Relaxed structures: GeSi2N4

One point defect at a time was put into GeSi2N4: N vacancy (site 4 of 4); Ge vacancy. The perfect cell has 28 atoms. Its lattice was held, and the atoms relaxed.

A neutral N vacancy (site 4 of 4) in GeSi2N4 (P21/m), 28-atom cell, spin-polarized, relaxed in PBE (Quantum ESPRESSO):
27
Lattice="0 -5.9707 0 7.8488 0 0.0178 -3.9089 2.9853 6.7415" pbc="T T T"
N 5.37 -5.228 0.217
N 5.37 -2.236 0.217
Si 5.321 -3.732 1.183
Si 5.322 -0.746 1.156
Si 2.327 -3.732 1.526
Si 2.329 -0.746 1.55
N 1.514 -2.243 2.009
N 1.514 0.75 2.009
N -1.09 -3.732 2.135
N -1.105 -0.746 2.147
N 3.918 -3.732 2.207
N 3.939 -0.746 2.196
Ge -0.213 -2.24 2.712
Ge -0.213 0.747 2.712
Ge 4.184 -0.746 4.039
Ge 3.968 -3.732 4.126
N 5.054 -2.259 4.591
N 0.02 -2.24 4.555
N 0.02 0.748 4.555
N 5.054 0.766 4.591
N 2.456 -0.746 4.742
Si 1.635 -2.221 5.213
Si 1.635 0.728 5.213
Si -1.396 -2.245 5.596
Si -1.396 0.752 5.596
N -1.408 -0.746 6.53
N -1.414 2.239 6.546

A neutral Ge vacancy in GeSi2N4 (P21/m), 28-atom cell, spin-polarized, relaxed in PBE (Quantum ESPRESSO):
27
Lattice="0 -5.9707 0 7.8488 0 0.0178 -3.9089 2.9853 6.7415" pbc="T T T"
N 5.424 -5.226 0.221
N 5.424 -2.237 0.221
Si 5.389 -3.732 1.148
Si 5.355 -0.746 1.146
Si 2.302 -0.746 1.529
Si 2.28 -3.732 1.585
N 3.927 -3.732 2.049
N 1.489 -2.229 2.007
N 1.489 0.736 2.007
N -1.082 -3.732 2.171
N -1.108 -0.746 2.169
N 3.93 -0.746 2.168
Ge -0.224 -2.232 2.753
Ge -0.224 0.739 2.753
Ge 4.112 -0.746 4.023
N 0.012 -2.224 4.583
N 0.012 0.731 4.583
N 2.334 -3.732 4.696
N 5.048 -2.157 4.657
N 2.406 -0.746 4.736
N 5.048 0.664 4.657
Si 1.647 -2.248 5.213
Si 1.647 0.755 5.213
Si -1.399 -2.244 5.597
Si -1.399 0.751 5.597
N -1.404 2.239 6.54
N -1.441 -0.746 6.572
